Relaxed structures: NiPt

Films of NiPt with (110) faces were cut to different thicknesses. Each has the bulk's composition, and bare surfaces. Indices refer to the conventional cell of the ordered crystal (P4/mmm). On the cubic axes of the simpler crystal in which Ni and Pt aren't told apart, (110) is of the type {100}. The in-plane lattice was held at the bulk's, and all atoms relaxed.

The (110) surface of NiPt (P4/mmm), 3.8 Å film, spin-polarized, relaxed in PBEsol (VASP):
4
Lattice="3.5667 0 0 0 3.7927 0 0 0 14.8968" pbc="T T F"
Pt 0 1.896 6.521
Ni 1.783 0 6.604
Ni 1.783 1.896 8.293
Pt 0 0 8.376

The (110) surface of NiPt (P4/mmm), 7.6 Å film, spin-polarized, relaxed in PBEsol (VASP):
8
Lattice="3.5667 0 0 0 3.7927 0 0 0 18.6903" pbc="T T F"
Pt 0 1.896 6.534
Ni 1.783 0 6.597
Pt 0 0 8.408
Ni 1.783 1.896 8.385
Ni 1.783 0 10.305
Pt 0 1.896 10.282
Ni 1.783 1.896 12.093
Pt 0 0 12.156
